Relaxed structures: Sc4TiN4

In Sc4TiN4, every N atom was replaced by C or O. Each began in the structure of Sc4TiN4, and the atoms and the lattice relaxed within its symmetry.

Sc4TiC4 (I4/m), relaxed in PBEsol:
{"group": "I4/m", "cell": {"a": 7.198, "c": 4.619}, "sites": [["C", "8h", 0.0945, 0.7194, 0], ["Sc", "8h", 0.107, 0.6906, 0.5], ["Ti", "2a", 0, 0, 0]]}

Sc4TiO4 (I4/m), relaxed in PBEsol:
{"group": "I4/m", "cell": {"a": 6.862, "c": 4.448}, "sites": [["O", "8h", 0.099, 0.7012, 0], ["Sc", "8h", 0.1016, 0.6998, 0.5], ["Ti", "2a", 0, 0, 0]]}

Sc4TiO4 (I4/m), held on the lattice of Sc4TiN4, relaxed in r2SCAN:
{"group": "I4/m", "cell": {"a": 7.016, "c": 4.5}, "sites": [["O", "8h", 0.0992, 0.6973, 0], ["Sc", "8h", 0.1023, 0.7018, 0.5], ["Ti", "2a", 0, 0, 0]]}

Sc4TiO4 (I4/m), held on the lattice of Sc4TiN4, relaxed in PBEsol:
{"group": "I4/m", "cell": {"a": 6.961, "c": 4.469}, "sites": [["O", "8h", 0.0994, 0.7004, 0], ["Sc", "8h", 0.1032, 0.6983, 0.5], ["Ti", "2a", 0, 0, 0]]}
